Crystal record: In7PAs4Sb2 (R3m)

In7PAs4Sb2 was built from Ga7PAs4Sb2 (R3m; itself made from GaAs by substitution) by replacing Ga by In.

r2SCAN: meta-GGA DFT (our DFT code), gave the structure
PBEsol: plane-wave DFT (our DFT code), relaxed for itself

Computing times, on virtual CPUs of a shared AMD EPYC server
Method | k-points | One run
r2SCAN (our DFT code) | 6×6×6 | 2 min on 2 CPUs
PBEsol (our DFT code) | 6×6×6 | 2.5 min on 1 CPU
MS1 (VASP) | 6×6×6 | not given
HSE06 (VASP) | 3×3×3 | not given
r2SCAN0+SOC (our DFT code) | 3×3×3 | 4.5 min on 16 CPUs
One run is the wall time to compute the 14-atom cell from scratch, at fixed geometry with those k-points, plus any analysis of its bands, orbitals and charges, which differs between methods.

The formation energy's elemental references include orthorhombic P. For the thermal conductivity, force constants were fitted to randomly displaced supercells, with k-meshes of their own, for the phonons' Boltzmann equation with three-phonon, four-phonon and isotope scattering. The crystal is perfect, ordered and at its 0 K volume, and conduction and scattering by electrons are left out. With r2SCAN or PBEsol, half of about 90 measured crystals came within a fifth and nine in ten within a factor of 2, not counting the softest and most anharmonic, for which no value is given. Where a gap was too narrow for Born charges, long-range dipole forces are left out, which in tests changed a value by up to about 10%. A random alloy can conduct several times less than an ordered one, and tens of times less if its masses differ widely. A learned potential lacks long-range dipole forces, and is typically 10 to 25% from DFT. A review of the runs doubts the band gap from r2SCAN0+SOC (our DFT code), as the k-mesh, or the interpolation on it, may be too coarse.

The crystal is trigonal, R3m (No. 160, hexagonal axes), with a = 4.391 Å, c = 75.367 Å. Its sites are P 3a (0, 0, 0.0359); In 3a (0, 0, 0.0018), 3a (0, 0, 0.7125), 3a (0, 0, 0.4255), 3a (0, 0, 0.1442), 3a (0, 0, 0.8571), 3a (0, 0, 0.5702), 3a (0, 0, 0.2889); As 3a (0, 0, 0.7477), 3a (0, 0, 0.1792), 3a (0, 0, 0.8923), 3a (0, 0, 0.3239); Sb 3a (0, 0, 0.4631), 3a (0, 0, 0.6077).

Formation energy (eV/atom): r2SCAN gives −0.314, PBEsol gives −0.132
Volume per atom (Å³): r2SCAN gives 29.96, PBEsol gives 29.57
Mean lattice thermal conductivity at 300 K (W/(m K)): r2SCAN gives 11.1, PBEsol gives 8.4

It has no band gap in r2SCAN. r2SCAN0 typically makes a semiconductor's gap 0.7 eV too wide. The hybrid r2SCAN0+SOC in our DFT code disagrees on the band gap, giving 0.40 eV.

At 0 K, r2SCAN finds no imaginary vibration at the zone centre.